Relaxed structures: MgAg2Cd

One point defect at a time was put into MgAg2Cd: Cd-on-Mg antisite; Cd-on-Ag antisite. The perfect cell has 32 atoms. Its lattice was held, and the atoms relaxed.

MgAg2Cd (Fm-3m), relaxed in r2SCAN (VASP):
{"group": "Fm-3m", "cell": {"a": 6.64}, "sites": [["Ag", "8c", 0.25, 0.25, 0.25], ["Cd", "4b", 0, 0, 0.5], ["Mg", "4a", 0, 0, 0]]}

A neutral Cd-on-Mg antisite in MgAg2Cd (Fm-3m), 32-atom cell, relaxed in r2SCAN (VASP):
{"group": "Fm-3m", "cell": {"a": 13.28}, "sites": [["Ag", "32f", 0.1252, 0.1252, 0.3748], ["Ag", "32f", 0.1257, 0.1257, 0.1257], ["Cd", "4a", 0, 0, 0], ["Cd", "8c", 0.25, 0.25, 0.25], ["Cd", "24e", 0, 0, 0.2509], ["Mg", "4b", 0, 0, 0.5], ["Mg", "24d", 0, 0.25, 0.25]]}

A neutral Cd-on-Mg antisite in MgAg2Cd (Fm-3m), 32-atom cell, relaxed in PBEsol (Quantum ESPRESSO):
{"group": "Fm-3m", "cell": {"a": 13.173}, "sites": [["Ag", "32f", 0.1253, 0.1253, 0.3747], ["Ag", "32f", 0.1254, 0.1254, 0.1254], ["Cd", "4a", 0, 0, 0], ["Cd", "8c", 0.25, 0.25, 0.25], ["Cd", "24e", 0, 0, 0.2508], ["Mg", "4b", 0, 0, 0.5], ["Mg", "24d", 0, 0.25, 0.25]]}

A neutral Cd-on-Ag antisite in MgAg2Cd (Fm-3m), 32-atom cell, relaxed in r2SCAN (VASP):
{"group": "F-43m", "cell": {"a": 13.28}, "sites": [["Ag", "4b", 0, 0, 0.5], ["Ag", "4c", 0.25, 0.25, 0.25], ["Ag", "4d", 0.25, 0.25, 0.75], ["Ag", "24f", 0, 0, 0.2493], ["Ag", "24g", 0.0001, 0.25, 0.75], ["Cd", "4a", 0, 0, 0], ["Cd", "16e", 0.1247, 0.1247, 0.3753], ["Cd", "16e", 0.1265, 0.1265, 0.8735], ["Mg", "16e", 0.1248, 0.1248, 0.6248], ["Mg", "16e", 0.1279, 0.1279, 0.1279]]}

A neutral Cd-on-Ag antisite in MgAg2Cd (Fm-3m), 32-atom cell, relaxed in PBEsol (Quantum ESPRESSO):
{"group": "F-43m", "cell": {"a": 13.173}, "sites": [["Ag", "4b", 0, 0, 0.5], ["Ag", "4c", 0.25, 0.25, 0.25], ["Ag", "4d", 0.25, 0.25, 0.75], ["Ag", "24f", 0, 0, 0.2493], ["Ag", "24g", 0.0002, 0.25, 0.75], ["Cd", "4a", 0, 0, 0], ["Cd", "16e", 0.1247, 0.1247, 0.3753], ["Cd", "16e", 0.1265, 0.1265, 0.8735], ["Mg", "16e", 0.1248, 0.1248, 0.6248], ["Mg", "16e", 0.1279, 0.1279, 0.1279]]}
